Relaxed structures: Ge2N2O

A uniaxial stress strained Ge2N2O along [010]. Positive strain is tensile. Indices refer to the conventional cell of the ordered crystal (Imm2). The atoms and the rest of the lattice relaxed, so that the only stress is the imposed one.

Ge2N2O (Imm2), -3% uniaxial strain along [010], relaxed in PBE (Quantum ESPRESSO):
{"group": "Imm2", "cell": {"a": 3.097, "b": 9.049, "c": 4.991}, "sites": [["Ge", "4d", 0, 0.3223, 0.2516], ["N", "4d", 0, 0.2024, 0.9483], ["O", "2b", 0, 0.5, 0.1008]]}

Ge2N2O (Imm2), -1.5% uniaxial strain along [010], relaxed in PBE (Quantum ESPRESSO):
{"group": "Imm2", "cell": {"a": 3.099, "b": 9.189, "c": 4.963}, "sites": [["Ge", "4d", 0, 0.3233, 0.2509], ["N", "4d", 0, 0.204, 0.9471], ["O", "2b", 0, 0.5, 0.1045]]}

Ge2N2O (Imm2), +1.5% uniaxial strain along [010], relaxed in PBE (Quantum ESPRESSO):
{"group": "Imm2", "cell": {"a": 3.103, "b": 9.468, "c": 4.901}, "sites": [["Ge", "4d", 0, 0.3253, 0.7505], ["N", "4d", 0, 0.2067, 0.0551], ["O", "2b", 0, 0.5, 0.8883]]}

Ge2N2O (Imm2), +3% uniaxial strain along [010], relaxed in PBE (Quantum ESPRESSO):
{"group": "Imm2", "cell": {"a": 3.106, "b": 9.608, "c": 4.867}, "sites": [["Ge", "4d", 0, 0.3263, 0.2487], ["N", "4d", 0, 0.2075, 0.944], ["O", "2b", 0, 0.5, 0.115]]}

Ge2N2O (Imm2), +3% uniaxial strain along [010], other dimensions held, relaxed in PBE (Quantum ESPRESSO):
{"group": "Imm2", "cell": {"a": 3.101, "b": 9.608, "c": 4.934}, "sites": [["Ge", "4d", 0, 0.3252, 0.7516], ["N", "4d", 0, 0.2104, 0.059], ["O", "2b", 0, 0.5, 0.8783]]}
